Relaxed structures: Sc2HfIn3

Films of Sc2HfIn3 with (101) faces were cut to different thicknesses. Each has the bulk's composition, and bare surfaces. Indices refer to the conventional cell of the ordered crystal (P4/mmm). On the tetragonal axes of the simpler crystal in which Sc and Hf aren't told apart, (101) is of the type {301}. The in-plane lattice was held at the bulk's, and all atoms relaxed.

Sc2HfIn3 (P4/mmm), relaxed in r2SCAN+D3(BJ)-ATM:
{"group": "P4/mmm", "cell": {"a": 3.162, "c": 12.953}, "sites": [["Hf", "1a", 0, 0, 0], ["In", "1d", 0.5, 0.5, 0.5], ["In", "2h", 0.5, 0.5, 0.1664], ["Sc", "2g", 0, 0, 0.3332]]}

The (101) surface of Sc2HfIn3 (P4/mmm), 6.1 Å film, relaxed in r2SCAN:
12
Lattice="13.3765 0 0 0 3.1767 0 0 0 18.097" pbc="T T F"
In 1.477 1.588 6.454
Sc 8.315 0 6.649
In 5.935 1.588 7.527
Hf 12.634 0 7.601
Sc 3.408 0 8.252
In 10.142 1.588 8.439
In 0.964 1.588 9.658
Sc 7.698 0 9.845
Hf 11.849 0 10.496
In 5.171 1.588 10.57
Sc 2.792 0 11.448
In 9.629 1.588 11.643

The (101) surface of Sc2HfIn3 (P4/mmm), 6.1 Å film, relaxed in PBEsol:
12
Lattice="13.2422 0 0 0 3.1466 0 0 0 18.097" pbc="T T F"
In 1.495 1.573 6.473
Sc 8.234 0 6.648
In 5.858 1.573 7.542
Hf 12.527 0 7.619
Sc 3.36 0 8.305
In 10.04 1.573 8.422
In 0.955 1.573 9.675
Sc 7.634 0 9.792
Hf 11.71 0 10.478
In 5.137 1.573 10.555
Sc 2.761 0 11.449
In 9.5 1.573 11.624

The (101) surface of Sc2HfIn3 (P4/mmm), 6.1 Å film, relaxed in r2SCAN+D3(BJ)-ATM:
12
Lattice="13.3332 0 0 0 3.1615 0 0 0 18.097" pbc="T T F"
In 1.478 1.581 6.449
Sc 8.303 0 6.648
In 5.918 1.581 7.527
Hf 12.586 0 7.594
Sc 3.397 0 8.256
In 10.109 1.581 8.453
In 0.961 1.581 9.644
Sc 7.673 0 9.841
Hf 11.817 0 10.503
In 5.152 1.581 10.57
Sc 2.767 0 11.449
In 9.593 1.581 11.648

The (101) surface of Sc2HfIn3 (P4/mmm), 9.2 Å film, relaxed in r2SCAN:
18
Lattice="13.3765 0 0 0 3.1767 0 0 0 21.1545" pbc="T T F"
Sc 8.357 0 6.536
In 1.533 1.588 6.57
In 5.899 1.588 7.348
Hf 12.608 0 7.673
Sc 3.477 0 8.413
In 10.122 1.588 8.408
Sc 7.62 0 9.557
In 0.999 1.588 9.614
Hf 11.863 0 10.577
In 5.175 1.588 10.577
In 9.351 1.588 11.54
Sc 2.729 0 11.597
Sc 6.873 0 12.741
In 0.228 1.588 12.746
Hf 11.118 0 13.481
In 4.45 1.588 13.807
Sc 1.993 0 14.619
In 8.817 1.588 14.584

The (101) surface of Sc2HfIn3 (P4/mmm), 9.2 Å film, relaxed in PBEsol:
18
Lattice="13.2422 0 0 0 3.1466 0 0 0 21.1545" pbc="T T F"
Sc 8.282 0 6.574
In 1.559 1.573 6.598
In 5.83 1.573 7.365
Hf 12.502 0 7.69
In 10.03 1.573 8.43
Sc 3.448 0 8.464
Sc 7.545 0 9.55
In 0.995 1.573 9.63
Hf 11.744 0 10.577
In 5.123 1.573 10.577
In 9.251 1.573 11.524
Sc 2.701 0 11.605
Sc 6.798 0 12.691
In 0.216 1.573 12.725
Hf 10.986 0 13.464
In 4.416 1.573 13.79
Sc 1.964 0 14.581
In 8.686 1.573 14.557

The (101) surface of Sc2HfIn3 (P4/mmm), 9.2 Å film, relaxed in r2SCAN+D3(BJ)-ATM:
18
Lattice="13.3332 0 0 0 3.1615 0 0 0 21.1545" pbc="T T F"
Sc 8.337 0 6.541
In 1.541 1.581 6.573
In 5.878 1.581 7.353
Hf 12.568 0 7.671
Sc 3.468 0 8.426
In 10.09 1.581 8.421
Sc 7.595 0 9.558
In 0.996 1.581 9.615
Hf 11.825 0 10.577
In 5.158 1.581 10.577
In 9.32 1.581 11.54
Sc 2.722 0 11.596
Sc 6.848 0 12.728
In 0.226 1.581 12.734
Hf 11.081 0 13.484
In 4.438 1.581 13.802
Sc 1.98 0 14.613
In 8.776 1.581 14.581

The (101) surface of Sc2HfIn3 (P4/mmm), 12.2 Å film, relaxed in r2SCAN:
24
Lattice="13.3765 0 0 0 3.1767 0 0 0 24.212" pbc="T T F"
Sc 8.368 0 6.519
In 1.502 1.588 6.534
In 5.907 1.588 7.329
Hf 12.612 0 7.672
Sc 3.455 0 8.358
In 10.136 1.588 8.406
Sc 7.668 0 9.547
In 0.988 1.588 9.622
In 5.168 1.588 10.465
Hf 11.815 0 10.609
Sc 2.774 0 11.625
In 9.343 1.588 11.593
Sc 6.819 0 12.587
In 0.25 1.588 12.619
Hf 11.155 0 13.603
In 4.425 1.588 13.747
In 8.605 1.588 14.59
Sc 1.925 0 14.665
In 12.834 1.588 15.806
Sc 6.138 0 15.854
Hf 10.358 0 16.54
In 3.686 1.588 16.883
Sc 1.225 0 17.693
In 8.091 1.588 17.678

The (101) surface of Sc2HfIn3 (P4/mmm), 12.2 Å film, relaxed in PBEsol:
24
Lattice="13.2422 0 0 0 3.1466 0 0 0 24.212" pbc="T T F"
Sc 8.286 0 6.581
In 1.515 1.573 6.574
In 5.832 1.573 7.371
Hf 12.498 0 7.71
Sc 3.418 0 8.419
In 10.036 1.573 8.447
Sc 7.588 0 9.564
In 0.984 1.573 9.649
In 5.114 1.573 10.492
Hf 11.7 0 10.62
Sc 2.74 0 11.638
In 9.25 1.573 11.591
Sc 6.757 0 12.574
In 0.246 1.573 12.621
Hf 11.039 0 13.592
In 4.383 1.573 13.72
Sc 1.909 0 14.648
In 8.513 1.573 14.563
Sc 6.079 0 15.793
In 12.703 1.573 15.765
Hf 10.241 0 16.502
In 3.664 1.573 16.841
Sc 1.211 0 17.631
In 7.982 1.573 17.638

The (101) surface of Sc2HfIn3 (P4/mmm), 12.2 Å film, relaxed in r2SCAN+D3(BJ)-ATM:
24
Lattice="13.3332 0 0 0 3.1615 0 0 0 24.212" pbc="T T F"
Sc 8.344 0 6.534
In 1.507 1.581 6.544
In 5.882 1.581 7.343
Hf 12.569 0 7.678
Sc 3.442 0 8.379
In 10.1 1.581 8.427
Sc 7.637 0 9.556
In 0.985 1.581 9.629
In 5.149 1.581 10.479
Hf 11.778 0 10.614
Sc 2.761 0 11.627
In 9.312 1.581 11.594
Sc 6.801 0 12.585
In 0.25 1.581 12.618
Hf 11.117 0 13.598
In 4.413 1.581 13.733
In 8.577 1.581 14.583
Sc 1.925 0 14.656
Sc 6.12 0 15.833
In 12.795 1.581 15.786
Hf 10.326 0 16.534
In 3.68 1.581 16.869
Sc 1.218 0 17.678
In 8.054 1.581 17.668
